Computed properties of Cd3Zn2Se3Te2 (R3m)

The starting structure is that of CdSe (Fm-3m), with 2/5 of the Cd replaced by Zn and 2/5 of the Se replaced by Te in one ordered arrangement.

VASP relaxed the cell in r2SCAN, with PBE PAW potentials (Zn, Se, Cd, Te), a 450 eV cutoff, Gaussian smearing of 0.1 eV. That geometry also served for the hybrid HSE06 (VASP). A copy was also relaxed with PBEsol (VASP).

Computing times, on virtual CPUs of a shared Intel Xeon server
Method | k-points | One run
r2SCAN (VASP) | 9×9×9 | 3.3 min on 16 CPUs
PBEsol (VASP) | 9×9×9 | 6.2 min on 2 CPUs
mBEEF (VASP) | 9×9×9 | 8.2 min on 6 CPUs
HSE06 (VASP) | 8×8×8 | 2.5 h on 16 CPUs
One run is the wall time to compute the 10-atom cell from scratch, at fixed geometry with those k-points, plus any analysis of its bands, orbitals and charges, which differs between methods. HSE06 (VASP) takes its exact exchange from every second k-point along each axis.

A machine-learned potential finds that this structure, once disturbed, distorts and gains at least 97 meV per atom. HSE06 tends to make a metal's bands too wide and its moments too large, so a GGA is often nearer to measurement. The density of states is a broadened average over interpolated bands, and can be 20% or more from the value at the Fermi level itself. The k-mesh alone can make changes of about 3% in the density of states, so its trend here is hardly resolved.

The crystal is trigonal, R3m (No. 160, hexagonal axes), with a = 4.008 Å, c = 50.155 Å. Its sites are Zn 3a (0, 0, 0.9918), 3a (0, 0, 0.5996); Se 3a (0, 0, 0.5050), 3a (0, 0, 0.9051), 3a (0, 0, 0.2969); Cd 3a (0, 0, 0.3968), 3a (0, 0, 0.8060), 3a (0, 0, 0.2048); Te 3a (0, 0, 0.6927), 3a (0, 0, 0.1012).

Property | Method and value
Formation energy (eV/atom) | r2SCAN gives −0.452, PBEsol gives −0.326
Volume per atom (Å³) | r2SCAN gives 23.26, PBEsol gives 22.52
Density of states at E_F (states/eV per atom) | r2SCAN gives 0.22, HSE06 gives 0.13, PBEsol gives 0.29

It has no band gap in r2SCAN. It has none in HSE06 either.

At 0 K, the machine-learned potential MACE-MPA-0 finds it unstable, with imaginary vibration at the zone centre (down to 58i cm⁻¹).